Relaxed structures: ZrO2

One point defect at a time was put into ZrO2: O vacancy; Zr vacancy. The perfect cell has 30 atoms. Its lattice was held, and the atoms relaxed.

A neutral O vacancy in ZrO2 (I41/amd), 30-atom cell, relaxed in PBE (Quantum ESPRESSO):
29
Lattice="2.0135 -6.0404 -5.3815 -2.0135 6.0404 -5.3815 6.0404 2.0135 5.3815" pbc="T T T"
O 0 0 -8.598
Zr -0.009 2.009 -8.052
O 2.011 1.978 -7.551
O -0.003 2.001 -5.914
O 4.032 2.045 -5.915
Zr 2.013 -2.019 -5.366
Zr 2.022 2.016 -5.391
O 2.053 -4.024 -4.852
O 2.067 -0.014 -4.859
O 2.013 4.027 -4.905
O 2.044 -2.02 -3.202
O 6.01 -2.007 -3.202
O 2.001 2.018 -3.236
Zr 2.019 0.004 -2.697
Zr 6.049 0.005 -2.671
Zr 2.013 4.027 -2.693
O 0 0 -2.176
O 4.03 0.036 -2.169
O 0.036 4.026 -2.127
O 3.991 4.028 -2.127
O 2.009 -0.031 -0.533
O 6.043 0.012 -0.533
Zr 0 0 -0.005
Zr 4.019 -0.003 -0.01
Zr 4.027 4.033 0.015
O 3.973 2.028 0.522
O 3.987 6.037 0.53
O 4.039 -0.004 2.145
Zr 4.021 2.01 2.684

A neutral Zr vacancy in ZrO2 (I41/amd), 30-atom cell, spin-polarized, relaxed in PBE (Quantum ESPRESSO):
{"group": "I-4", "cell": {"a": 9.005, "c": 10.763}, "sites": [["O", "4e", 0, 0, 0.2242], ["O", "4f", 0, 0.5, 0.5535], ["O", "8g", 0.1014, 0.2204, 0.0631], ["O", "8g", 0.1017, 0.2004, 0.4538], ["O", "8g", 0.1027, 0.6999, 0.7033], ["O", "8g", 0.1033, 0.6939, 0.3057], ["Zr", "2d", 0, 0.5, 0.75], ["Zr", "8g", 0.0914, 0.7015, 0.5065], ["Zr", "8g", 0.0917, 0.1923, 0.2537]]}
